Relaxed structures: WMo3S6Te2

In WMo3S6Te2, one Mo atom in 9 (next to 6 S) was replaced by Fe or Nb. All runs used one cell of 36 atoms, in which the atoms and the lattice relaxed.

WMo3S6Te2 (P-6m2), relaxed in r2SCAN+rVV10 (our DFT code):
{"group": "P-6m2", "cell": {"a": 3.253, "c": 25.836}, "sites": [["Mo", "1b", 0, 0, 0.5], ["Mo", "2i", "2/3", "1/3", 0.2387], ["S", "2g", 0, 0, 0.1795], ["S", "2g", 0, 0, 0.2979], ["S", "2i", "2/3", "1/3", 0.0594], ["Te", "2i", "2/3", "1/3", 0.4259], ["W", "1a", 0, 0, 0]]}

WMo3S6Te2 (P-6m2), relaxed in rVV10 (our DFT code):
{"group": "P-6m2", "cell": {"a": 3.301, "c": 25.844}, "sites": [["Mo", "1b", 0, 0, 0.5], ["Mo", "2i", "2/3", "1/3", 0.2381], ["S", "2g", 0, 0, 0.1781], ["S", "2g", 0, 0, 0.298], ["S", "2i", "2/3", "1/3", 0.0602], ["Te", "2i", "2/3", "1/3", 0.4245], ["W", "1a", 0, 0, 0]]}

WMo3S6Te2 (P-6m2), relaxed in vdW-DF3-opt2 (Quantum ESPRESSO):
{"group": "P-6m2", "cell": {"a": 3.252, "c": 25.542}, "sites": [["Mo", "1b", 0, 0, 0.5], ["Mo", "2h", "1/3", "2/3", 0.2385], ["S", "2g", 0, 0, 0.1782], ["S", "2g", 0, 0, 0.2987], ["S", "2h", "1/3", "2/3", 0.0607], ["Te", "2h", "1/3", "2/3", 0.4238], ["W", "1a", 0, 0, 0]]}

Fe substituting for Mo (next to 6 S) in WMo3S6Te2 (P-6m2), 1 in 9, spin-polarized, relaxed in r2SCAN+rVV10 (our DFT code):
{"group": "P31m", "cell": {"a": 5.649, "c": 25.662}, "sites": [["Fe", "1a", 0, 0, 0.2392], ["Mo", "1a", 0, 0, 0.7615], ["Mo", "2b", "1/3", "2/3", 0.2393], ["Mo", "2b", "1/3", "2/3", 0.7615], ["Mo", "3c", 0, 0.6669, 0.4981], ["S", "1a", 0, 0, 0.0607], ["S", "1a", 0, 0, 0.9413], ["S", "2b", "1/3", "2/3", 0.0608], ["S", "2b", "1/3", "2/3", 0.9413], ["S", "3c", 0, 0.6591, 0.2989], ["S", "3c", 0, 0.6592, 0.1801], ["S", "3c", 0, 0.6666, 0.7019], ["S", "3c", 0, 0.6667, 0.8211], ["Te", "1a", 0, 0, 0.423], ["Te", "1a", 0, 0, 0.5729], ["Te", "2b", "1/3", "2/3", 0.4231], ["Te", "2b", "1/3", "2/3", 0.5728], ["W", "3c", 0, 0.6666, 0.001]]}

Fe substituting for Mo (next to 6 S) in WMo3S6Te2 (P-6m2), 1 in 9, spin-polarized, relaxed in rVV10 (our DFT code):
{"group": "P31m", "cell": {"a": 5.724, "c": 25.656}, "sites": [["Fe", "1a", 0, 0, 0.2382], ["Mo", "1a", 0, 0, 0.762], ["Mo", "2b", "1/3", "2/3", 0.2384], ["Mo", "2b", "1/3", "2/3", 0.762], ["Mo", "3c", 0, 0.6652, 0.498], ["S", "1a", 0, 0, 0.0621], ["S", "1a", 0, 0, 0.941], ["S", "2b", "1/3", "2/3", 0.0623], ["S", "2b", "1/3", "2/3", 0.9411], ["S", "3c", 0, 0.6666, 0.8223], ["S", "3c", 0, 0.6667, 0.7016], ["S", "3c", 0, 0.6794, 0.2961], ["S", "3c", 0, 0.6809, 0.1807], ["Te", "1a", 0, 0, 0.4224], ["Te", "1a", 0, 0, 0.5737], ["Te", "2b", "1/3", "2/3", 0.4216], ["Te", "2b", "1/3", "2/3", 0.5742], ["W", "3c", 0, 0.6666, 0.0016]]}

Nb substituting for Mo (next to 6 S) in WMo3S6Te2 (P-6m2), 1 in 9, relaxed in r2SCAN+rVV10 (our DFT code):
{"group": "P31m", "cell": {"a": 5.652, "c": 25.637}, "sites": [["Mo", "1a", 0, 0, 0.7614], ["Mo", "2b", "1/3", "2/3", 0.2395], ["Mo", "2b", "1/3", "2/3", 0.7614], ["Mo", "3c", 0, 0.6668, 0.4981], ["Nb", "1a", 0, 0, 0.2394], ["S", "1a", 0, 0, 0.0609], ["S", "1a", 0, 0, 0.9414], ["S", "2b", "1/3", "2/3", 0.0609], ["S", "2b", "1/3", "2/3", 0.9414], ["S", "3c", 0, 0.66, 0.1796], ["S", "3c", 0, 0.6604, 0.2993], ["S", "3c", 0, 0.6667, 0.7018], ["S", "3c", 0, 0.6667, 0.821], ["Te", "1a", 0, 0, 0.423], ["Te", "1a", 0, 0, 0.5729], ["Te", "2b", "1/3", "2/3", 0.4231], ["Te", "2b", "1/3", "2/3", 0.5728], ["W", "3c", 0, 0.6667, 0.0011]]}

Nb substituting for Mo (next to 6 S) in WMo3S6Te2 (P-6m2), 1 in 9, relaxed in rVV10 (our DFT code):
{"group": "P31m", "cell": {"a": 5.732, "c": 25.699}, "sites": [["Mo", "1a", 0, 0, 0.762], ["Mo", "2b", "1/3", "2/3", 0.2388], ["Mo", "2b", "1/3", "2/3", 0.762], ["Mo", "3c", 0, 0.6669, 0.4984], ["Nb", "1a", 0, 0, 0.2386], ["S", "1a", 0, 0, 0.0613], ["S", "1a", 0, 0, 0.9405], ["S", "2b", "1/3", "2/3", 0.0613], ["S", "2b", "1/3", "2/3", 0.9405], ["S", "3c", 0, 0.6603, 0.1784], ["S", "3c", 0, 0.6608, 0.2992], ["S", "3c", 0, 0.6667, 0.7018], ["S", "3c", 0, 0.6667, 0.8223], ["Te", "1a", 0, 0, 0.422], ["Te", "1a", 0, 0, 0.5744], ["Te", "2b", "1/3", "2/3", 0.4222], ["Te", "2b", "1/3", "2/3", 0.5744], ["W", "3c", 0, 0.6667, 0.0009]]}

Nb substituting for Mo (next to 6 S) in WMo3S6Te2 (P-6m2), 1 in 9, relaxed in vdW-DF3-opt2 (Quantum ESPRESSO):
{"group": "P31m", "cell": {"a": 5.646, "c": 25.361}, "sites": [["Mo", "1a", 0, 0, 0.7616], ["Mo", "2b", "1/3", "2/3", 0.2394], ["Mo", "2b", "1/3", "2/3", 0.7616], ["Mo", "3c", 0, 0.6669, 0.4979], ["Nb", "1a", 0, 0, 0.2392], ["S", "1a", 0, 0, 0.0622], ["S", "1a", 0, 0, 0.9403], ["S", "2b", "1/3", "2/3", 0.0622], ["S", "2b", "1/3", "2/3", 0.9403], ["S", "3c", 0, 0.66, 0.1786], ["S", "3c", 0, 0.6605, 0.3002], ["S", "3c", 0, 0.6667, 0.701], ["S", "3c", 0, 0.6667, 0.8223], ["Te", "1a", 0, 0, 0.4205], ["Te", "1a", 0, 0, 0.5748], ["Te", "2b", "1/3", "2/3", 0.4207], ["Te", "2b", "1/3", "2/3", 0.5747], ["W", "3c", 0, "2/3", 0.0012]]}
